Relaxed structures: ZnS

The amount of In in ZnS was varied, by putting it in place of one Zn atom (site 1 of 2) in cells of 32 and 8 atoms. In each cell the atoms and the lattice relaxed.

In substituting for Zn (site 1 of 2) in ZnS (P63mc), 6.25% In, relaxed in PBE:
{"group": "P3m1", "cell": {"a": 7.762, "c": 12.746}, "sites": [["In", "1a", 0, 0, 0.7532], ["S", "1a", 0, 0, 0.9594], ["S", "1b", "1/3", "2/3", 0.4323], ["S", "1c", "2/3", "1/3", 0.1864], ["S", "1c", "2/3", "1/3", 0.688], ["S", "3d", 0.0006, 0.5003, 0.9377], ["S", "3d", 0.1674, 0.3348, 0.1898], ["S", "3d", 0.1792, 0.3583, 0.6794], ["S", "3d", 0.3343, 0.1672, 0.4368], ["Zn", "1b", "1/3", "2/3", 0.2493], ["Zn", "1c", "2/3", "1/3", 0.0002], ["Zn", "1c", "2/3", "1/3", 0.5003], ["Zn", "3d", 0.1683, 0.3366, 0.4941], ["Zn", "3d", 0.1697, 0.3393, 0.005], ["Zn", "3d", 0.3344, 0.1672, 0.2499], ["Zn", "3d", 0.5005, 0.001, 0.751]]}

In substituting for Zn (site 1 of 2) in ZnS (P63mc), 25% In, relaxed in PBE:
8
Lattice="3.8957 0 0 -1.9478 3.3737 0 0 0 13.5981" pbc="T T T"
Zn 0 0 0.283
S 0 0 2.657
Zn 0 2.249 3.41
S 0 2.249 5.79
Zn 0 0 6.53
S 0 0 8.914
In 1.948 1.125 10.29
S 1.948 1.125 13.119
